Orthorhombic Ag2InAsS4 from first principles

This crystal was derived from Ag2InAsTe4 (I-4) by replacing Te by S, then rearranging the Ag and In atoms into a pattern of space group Aem2.

Method
The geometry is from r2SCAN (VASP, 450 eV cutoff) under symmetry constraints. Single-point runs followed with the hybrid HSE06 (VASP). Values from PBEsol (VASP) and the machine-learned potential PET-MAD-S 1.6 follow a separate relaxation.

Computing times, on virtual CPUs of a shared Intel Xeon server
Method | k-points | One run
r2SCAN (VASP) | 4×4×3 | not given
r2SCAN (GPAW) | 4×4×3 | 10 min on 8 CPUs
PBEsol (VASP) | 4×4×3 | not given
mBJ (VASP) | 4×4×3 | not given
mBEEF (VASP) | 4×4×3 | not given
M06-SX (VASP) | 2×2×2 | not given
HSE06 (VASP) | 2×2×2 | not given
PET-MAD-S 1.6 | n/a | under 1 s on 1 CPU
One run is the wall time to compute the 16-atom cell from scratch, at fixed geometry with those k-points, plus any analysis of its bands, orbitals and charges, which differs between methods.

The formation energy's elemental references include the S8 molecule.

Properties
Property | Method and value
Band gap (eV) | r2SCAN gives 1.74, HSE06 gives 2.33, PBEsol gives 1.32
Formation energy (eV/atom) | r2SCAN gives −0.300, PBEsol gives −0.202, PET-MAD-S 1.6 gives −0.321
Volume per atom (Å³) | r2SCAN gives 23.92, PBEsol gives 23.12, PET-MAD-S 1.6 gives 24.11

In r2SCAN the gap is indirect; the valence edge is mainly S p and Ag d.

Stability
At 0 K, PET-MAD-S 1.6 finds it unstable against strain.

Structure
data_Ag2InAsS4
_symmetry_space_group_name_H-M 'Aem2'
_symmetry_Int_Tables_number 39
_cell_length_a 7.915
_cell_length_b 7.777
_cell_length_c 12.436
_cell_angle_alpha 90
_cell_angle_beta 90
_cell_angle_gamma 90
loop_
_atom_site_label
_atom_site_fract_x
_atom_site_fract_y
_atom_site_fract_z
As1 0.713 0.25 0.268
Ag1 0 0 0.0283
In1 0.5 0 0.4743
Ag2 0.2261 0.25 0.2361
S1 0.2263 0.002 0.8732
S2 0.0692 0.25 0.6556
S3 0.4579 0.25 0.0912

In has 4 S at 2.45 to 2.50 Å; Ag has 4 S at 2.54 to 2.63 Å; As has 3 S at 2.22 to 2.38 Å.